Relaxed structures: Ga2AlSb3

In Ga2AlSb3, a fraction x of the Sb atoms was replaced by As. Every composition used one cell of 12 atoms with 6 of these sites, and the atoms and the lattice relaxed.

Ga2AlSbAs2 (Cm), relaxed in PBEsol (VASP):
{"group": "Cm", "cell": {"a": 17.884, "b": 4.123, "c": 8.253, "beta": 103.38}, "sites": [["Al", "2a", 0.0031, 0, 0.9898], ["Al", "2a", 0.1656, 0.5, 0.3356], ["As", "2a", 0.0831, 0.5, 0.5413], ["As", "2a", 0.0837, 0.5, 0.0417], ["As", "2a", 0.2466, 0, 0.3812], ["As", "2a", 0.4199, 0.5, 0.7038], ["Ga", "2a", 0.0047, 0, 0.5089], ["Ga", "2a", 0.1604, 0.5, 0.8274], ["Ga", "2a", 0.3273, 0, 0.1794], ["Ga", "2a", 0.3388, 0, 0.6584], ["Sb", "2a", 0.2499, 0, 0.8716], ["Sb", "2a", 0.4169, 0.5, 0.2108]]}
